Relaxed structures: Hf2ZrTiN4

Films of Hf2ZrTiN4 with (11-20) faces were cut to different thicknesses. Each has the bulk's composition, and bare surfaces. The in-plane lattice was held at the bulk's, and all atoms relaxed.

Hf2ZrTiN4 (R-3m), relaxed in r2SCAN+rVV10:
{"group": "R-3m", "cell": {"a": 3.162, "c": 30.922}, "sites": [["Hf", "6c", 0, 0, 0.2531], ["N", "6c", 0, 0, 0.1214], ["N", "6c", 0, 0, 0.3724], ["Ti", "3a", 0, 0, 0], ["Zr", "3b", 0, 0, 0.5]]}

The (11-20) surface of Hf2ZrTiN4 (R-3m), 4.7 Å film, relaxed in r2SCAN:
24
Lattice="10.49 0.0034 0 -0.9591 5.4044 0 0 0 16.1501" pbc="T T F"
N 6.256 2.075 6.536
N 3.274 3.332 6.536
Zr 5.245 0.002 6.566
N 9.137 0.707 6.596
Hf 2.299 1.303 6.557
Hf 7.232 4.105 6.557
N 0.394 4.701 6.596
Ti -0.48 2.702 6.742
Ti 0 0 8.075
N 3.727 0.668 8.075
Hf 7.67 1.388 8.075
N 0.934 1.975 8.075
Zr 4.765 2.704 8.075
N 8.597 3.433 8.075
Hf 1.861 4.02 8.075
N 5.804 4.739 8.075
Ti -0.48 2.702 9.408
Zr 5.245 0.002 9.584
N 9.137 0.707 9.554
Hf 2.299 1.303 9.593
N 6.256 2.075 9.614
N 3.274 3.332 9.614
Hf 7.232 4.105 9.593
N 0.394 4.701 9.554

The (11-20) surface of Hf2ZrTiN4 (R-3m), 4.7 Å film, relaxed in PBEsol:
24
Lattice="10.4136 0.0013 0 -0.9532 5.3711 0 0 0 16.1501" pbc="T T F"
N 6.209 2.059 6.529
N 3.252 3.313 6.529
Zr 5.207 0.001 6.581
N 9.078 0.71 6.591
Hf 2.282 1.3 6.575
Hf 7.178 4.073 6.575
N 0.382 4.663 6.591
Ti -0.477 2.686 6.745
Ti 0 0 8.075
N 3.713 0.662 8.075
Hf 7.616 1.376 8.075
N 0.908 1.968 8.075
Zr 4.73 2.686 8.075
N 8.552 3.404 8.075
Hf 1.845 3.996 8.075
N 5.748 4.71 8.075
Ti -0.477 2.686 9.405
Zr 5.207 0.001 9.569
N 9.078 0.71 9.559
Hf 2.282 1.3 9.575
N 6.209 2.059 9.621
N 3.252 3.313 9.621
Hf 7.178 4.073 9.575
N 0.382 4.663 9.559

The (11-20) surface of Hf2ZrTiN4 (R-3m), 4.7 Å film, relaxed in r2SCAN+rVV10:
24
Lattice="10.4679 0.0035 0 -0.9571 5.3929 0 0 0 16.1501" pbc="T T F"
N 6.245 2.073 6.536
N 3.266 3.324 6.536
Zr 5.234 0.002 6.565
N 9.12 0.708 6.597
Hf 2.295 1.303 6.555
Hf 7.216 4.093 6.555
N 0.391 4.688 6.597
Ti -0.479 2.696 6.739
Ti 0 0 8.075
N 3.719 0.668 8.075
Hf 7.654 1.383 8.075
N 0.929 1.972 8.075
Zr 4.755 2.698 8.075
N 8.581 3.425 8.075
Hf 1.856 4.013 8.075
N 5.792 4.729 8.075
Ti -0.479 2.696 9.411
Zr 5.234 0.002 9.586
N 9.12 0.708 9.553
Hf 2.295 1.303 9.595
N 6.245 2.073 9.614
N 3.266 3.324 9.614
Hf 7.216 4.093 9.595
N 0.391 4.688 9.553

The (11-20) surface of Hf2ZrTiN4 (R-3m), 6.3 Å film, relaxed in r2SCAN:
32
Lattice="10.49 0.0034 0 -0.9591 5.4044 0 0 0 17.7251" pbc="T T F"
Zr 5.245 0.002 6.401
N 6.249 2.083 6.534
N 3.282 3.325 6.534
N 9.141 0.727 6.635
Hf 2.398 1.294 6.568
Hf 7.133 4.114 6.568
N 0.389 4.681 6.635
Ti -0.48 2.702 6.841
Ti 0 0 7.924
N 3.755 0.649 8.011
Hf 7.655 1.399 7.991
N 0.943 1.973 8.013
N 8.588 3.435 8.013
Hf 1.876 4.009 7.991
N 5.776 4.759 8.011
Zr 4.765 2.704 8.055
Zr 5.245 0.002 9.67
N 9.068 0.733 9.712
Hf 2.355 1.306 9.734
N 6.256 2.057 9.714
N 3.275 3.351 9.714
Hf 7.176 4.101 9.734
N 0.463 4.675 9.712
Ti -0.48 2.702 9.801
Ti 0 0 10.884
N 0.869 1.979 11.09
N 8.662 3.429 11.09
N 3.761 0.622 11.191
Hf 7.613 1.412 11.157
Hf 1.918 3.996 11.157
N 5.77 4.785 11.191
Zr 4.765 2.704 11.324

The (11-20) surface of Hf2ZrTiN4 (R-3m), 6.3 Å film, relaxed in PBEsol:
32
Lattice="10.4136 0.0013 0 -0.9532 5.3711 0 0 0 17.7251" pbc="T T F"
Zr 5.207 0.001 6.504
N 6.203 2.058 6.526
N 3.258 3.314 6.526
N 9.085 0.715 6.629
Hf 2.321 1.296 6.602
Hf 7.14 4.076 6.602
N 0.376 4.657 6.629
Ti -0.477 2.686 6.834
Ti 0 0 7.994
N 3.729 0.652 7.998
Hf 7.606 1.381 8.013
N 0.918 1.966 8.039
N 8.543 3.406 8.039
Hf 1.855 3.992 8.013
N 5.732 4.72 7.998
Zr 4.73 2.686 8.052
Zr 5.207 0.001 9.673
N 9.019 0.72 9.686
Hf 2.331 1.306 9.712
N 6.208 2.035 9.727
Ti -0.477 2.686 9.731
N 3.252 3.338 9.727
Hf 7.129 4.066 9.712
N 0.441 4.652 9.686
Ti 0 0 10.891
Hf 7.616 1.391 11.123
N 0.852 1.971 11.096
N 8.608 3.401 11.096
Hf 1.844 3.982 11.123
N 3.734 0.629 11.199
Zr 4.73 2.686 11.221
N 5.726 4.744 11.199

The (11-20) surface of Hf2ZrTiN4 (R-3m), 6.3 Å film, relaxed in r2SCAN+rVV10:
32
Lattice="10.4679 0.0035 0 -0.9571 5.3929 0 0 0 17.7251" pbc="T T F"
Zr 5.234 0.002 6.404
N 6.236 2.076 6.535
N 3.275 3.32 6.535
N 9.122 0.724 6.636
Hf 2.384 1.291 6.569
Hf 7.127 4.106 6.569
N 0.388 4.673 6.636
Ti -0.479 2.696 6.838
Ti 0 0 7.938
N 3.748 0.648 8.011
Hf 7.64 1.395 7.998
N 0.937 1.97 8.02
N 8.574 3.426 8.02
Hf 1.871 4.001 7.998
N 5.762 4.748 8.011
Zr 4.755 2.698 8.057
Zr 5.234 0.002 9.668
N 9.052 0.73 9.705
Hf 2.35 1.305 9.727
N 6.241 2.052 9.714
N 3.27 3.345 9.714
Hf 7.161 4.091 9.727
N 0.459 4.667 9.705
Ti -0.479 2.696 9.788
Ti 0 0 10.887
N 0.867 1.976 11.09
N 8.644 3.42 11.09
N 3.754 0.624 11.19
Hf 7.605 1.409 11.156
Hf 1.906 3.987 11.156
N 5.757 4.772 11.19
Zr 4.755 2.698 11.321

The (11-20) surface of Hf2ZrTiN4 (R-3m), 7.9 Å film, relaxed in r2SCAN:
40
Lattice="10.49 0.0034 0 -0.9591 5.4044 0 0 0 19.3002" pbc="T T F"
Zr 5.245 0.002 6.336
Hf 2.359 1.232 6.546
Hf 7.172 4.176 6.546
N 9.135 0.698 6.627
N 6.246 2.04 6.553
N 3.285 3.368 6.553
N 0.396 4.71 6.627
Ti -0.48 2.702 6.831
Zr 4.765 2.704 7.922
Ti 0 0 7.967
N 3.75 0.653 8.028
Hf 7.664 1.406 7.978
N 0.916 1.986 8.046
N 8.615 3.422 8.046
Hf 1.867 4.002 7.978
N 5.781 4.755 8.028
Zr 5.245 0.002 9.65
N 9.092 0.719 9.65
Hf 2.299 1.313 9.65
N 6.231 2.071 9.65
Ti -0.48 2.702 9.65
N 3.3 3.337 9.65
Hf 7.231 4.095 9.65
N 0.439 4.689 9.65
Ti 0 0 11.333
N 3.75 0.653 11.272
Hf 7.664 1.406 11.322
N 0.916 1.986 11.254
N 8.615 3.422 11.254
Hf 1.867 4.002 11.322
N 5.781 4.755 11.272
Zr 4.765 2.704 11.378
Ti -0.48 2.702 12.469
N 9.135 0.698 12.674
N 6.246 2.04 12.747
N 3.285 3.368 12.747
N 0.396 4.71 12.674
Hf 2.359 1.232 12.754
Hf 7.172 4.176 12.754
Zr 5.245 0.002 12.964

The (11-20) surface of Hf2ZrTiN4 (R-3m), 7.9 Å film, relaxed in PBEsol:
40
Lattice="10.4136 0.0013 0 -0.9532 5.3711 0 0 0 19.3002" pbc="T T F"
Zr 5.207 0.001 6.498
N 6.225 2.054 6.522
N 3.236 3.319 6.522
N 9.09 0.707 6.633
Hf 2.302 1.28 6.591
Hf 7.158 4.092 6.591
N 0.37 4.666 6.633
Ti -0.477 2.686 6.837
Zr 4.73 2.686 7.935
Ti 0 0 7.993
N 3.721 0.653 8.024
Hf 7.612 1.379 7.995
Hf 1.848 3.993 7.995
N 5.739 4.72 8.024
N 0.901 1.974 8.069
N 8.559 3.398 8.069
Zr 5.207 0.001 9.65
N 9.041 0.714 9.65
Hf 2.309 1.301 9.65
N 6.186 2.049 9.65
Ti -0.477 2.686 9.65
N 3.274 3.324 9.65
Hf 7.152 4.072 9.65
N 0.419 4.658 9.65
N 0.901 1.974 11.232
N 8.559 3.398 11.232
Ti 0 0 11.307
N 3.721 0.653 11.276
Hf 7.612 1.379 11.305
Hf 1.848 3.993 11.305
N 5.739 4.72 11.276
Zr 4.73 2.686 11.365
Ti -0.477 2.686 12.463
N 9.09 0.707 12.667
Hf 2.302 1.28 12.709
Hf 7.158 4.092 12.709
N 0.37 4.666 12.667
Zr 5.207 0.001 12.802
N 6.225 2.054 12.778
N 3.236 3.319 12.778

The (11-20) surface of Hf2ZrTiN4 (R-3m), 7.9 Å film, relaxed in r2SCAN+rVV10:
40
Lattice="10.4679 0.0035 0 -0.9571 5.3929 0 0 0 19.3002" pbc="T T F"
Zr 5.234 0.002 6.338
Hf 2.351 1.232 6.548
Hf 7.16 4.165 6.548
N 9.117 0.698 6.63
N 6.233 2.034 6.557
N 3.278 3.362 6.557
N 0.394 4.699 6.63
Ti -0.479 2.696 6.83
Zr 4.755 2.698 7.929
Ti 0 0 7.976
N 3.741 0.652 8.03
Hf 7.647 1.402 7.984
N 0.913 1.982 8.05
N 8.598 3.414 8.05
Hf 1.863 3.995 7.984
N 5.77 4.744 8.03
Zr 5.234 0.002 9.65
N 9.075 0.717 9.65
Hf 2.296 1.311 9.65
N 6.218 2.067 9.65
Ti -0.479 2.696 9.65
N 3.293 3.329 9.65
Hf 7.215 4.085 9.65
N 0.436 4.679 9.65
Ti 0 0 11.324
N 3.741 0.652 11.27
Hf 7.647 1.402 11.316
N 0.913 1.982 11.251
N 8.598 3.414 11.251
Hf 1.863 3.995 11.316
N 5.77 4.744 11.27
Zr 4.755 2.698 11.372
Ti -0.479 2.696 12.47
N 9.117 0.698 12.67
N 6.233 2.034 12.744
N 3.278 3.362 12.744
N 0.394 4.699 12.67
Hf 2.351 1.232 12.752
Hf 7.16 4.165 12.752
Zr 5.234 0.002 12.962
